Computed properties of InNO4 (P3221)

InNO4 was derived from AlPO4 (P3221) by replacing P by N, then replacing Al by In.

How was it computed?
We optimised the atoms and lattice with plane-wave PBE in VASP, keeping the symmetry. We then ran the hybrid HSE06@PBE (GPAW) on the result. For comparison we relaxed it with the machine-learned potential SevenNet-l3i5.

Computing times, on virtual CPUs of a shared server
Method | k-points | One run
PBE (VASP) | 6×6×2 | not given
HSE06@PBE (GPAW) | 3×3×1 | 1.8 min on 4 CPUs
SevenNet-l3i5 | n/a | 1.2 s on 1 CPU
One run is the wall time to compute the 18-atom cell from scratch, at fixed geometry with those k-points, plus any analysis of its bands, orbitals and charges, which differs between methods.

An atom moved by 1.1 Å as the cell relaxed, so its bonds may not be those that it was built with. The HSE06@PBE k-mesh misses a band edge, which was reached by a step of 0.09 eV along the PBE bands.

Where are the atoms?
The crystal is trigonal (P3221). Its primitive cell in POSCAR format:
InNO4
1.0
4.4346 0 0
-2.2173 3.8405 0
0 0 11.032
O In N
12 3 3
Direct
0.9168 0.7032 0.1591
0.2968 0.2135 0.8258
0.7865 0.0832 0.4925
0.2135 0.2968 0.1742
0.0832 0.7865 0.5075
0.7032 0.9168 0.8409
0.3991 0.9585 0.2691
0.0415 0.4406 0.9358
0.5594 0.6009 0.6025
0.4406 0.0415 0.0642
0.6009 0.5594 0.3975
0.9585 0.3991 0.7309
0.426 0 0.6667
0 0.426 0.3333
0.574 0.574 0
0.2464 0 0.1667
0 0.2464 0.8333
0.7536 0.7536 0.5

What does the calculation predict?
Method | Band gap (eV) | Formation energy (eV/atom) | Volume per atom (Å³) | Harmonic-mean electron mass (m_e)
PBE | 1.50 | −0.498 | 10.44 | 0.330
HSE06@PBE | 3.35 | n/a | n/a | n/a
SevenNet-l3i5 | n/a | −0.467 | 10.73 | n/a

In PBE the gap is indirect; the valence edge is mainly O p; the conduction edge is mainly In s.

What is known of its stability?
At 0 K, SevenNet-l3i5 finds it unstable, with imaginary vibration at the zone centre (down to 60i cm⁻¹).